Computed properties of TiHf3Mo2C3 (P3m1)

TiHf3Mo2C3 was modelled from TiNb3Mo2C3 (P3m1; itself made from Nb2C by substitution) by replacing Nb by Hf.

How was it computed?
Structure relaxed by r2SCAN in our DFT code. Also run on that structure: the hybrid HSE06 (our DFT code). Relaxed separately: PBEsol (our DFT code).

Computing times, on virtual CPUs of a shared AMD EPYC server
Method | k-points | One run
r2SCAN (our DFT code) | 11×11×2 | 58 s on 1 CPU
r2SCAN (VASP) | 11×11×2 | not given
PBEsol (our DFT code) | 11×11×2 | 41 s on 1 CPU
revTPSS (VASP) | 11×11×2 | not given
HSE06 (our DFT code) | 10×10×2 | 79 s on 4 CPUs
One run is the wall time to compute the 9-atom cell from scratch, at fixed geometry with those k-points, plus any analysis of its bands, orbitals and charges, which differs between methods.

The formation energy's elemental references include diamond-cubic C. HSE06 tends to make a metal's bands too wide and its moments too large, so a GGA is often nearer to measurement. The density of states is a broadened average over interpolated bands, and can be 20% or more from the value at the Fermi level itself.

Where are the atoms?
{"space_group": "P3m1 (No. 156)", "abc_angstrom": [3.15, 3.15, 15.046], "angles": [90, 90, 120], "sites": [["C", "1b", 0.3333, 0.6667, 0.0011], ["C", "1b", 0.3333, 0.6667, 0.332], ["C", "1b", 0.3333, 0.6667, 0.6711], ["Ti", "1a", 0, 0, 0.5957], ["Hf", "1a", 0, 0, 0.244], ["Hf", "1c", 0.6667, 0.3333, 0.4186], ["Hf", "1a", 0, 0, 0.9124], ["Mo", "1c", 0.6667, 0.3333, 0.078], ["Mo", "1c", 0.6667, 0.3333, 0.7471]]}

What is known of its stability?
At 0 K, PBEsol finds an imaginary vibration in a supercell of 450 atoms, which may only come from too few k-points.

What does the calculation predict?
Property | r2SCAN | HSE06 | PBEsol
Formation energy (eV/atom) | −0.560 | n/a | −0.510
Volume per atom (Å³) | 14.36 | n/a | 14.05
Density of states at E_F (states/eV per atom) | 0.83 | 0.52 | 0.96

It has no band gap in r2SCAN, and the states at the Fermi level are mainly Mo d and Hf d. It has none in HSE06 either.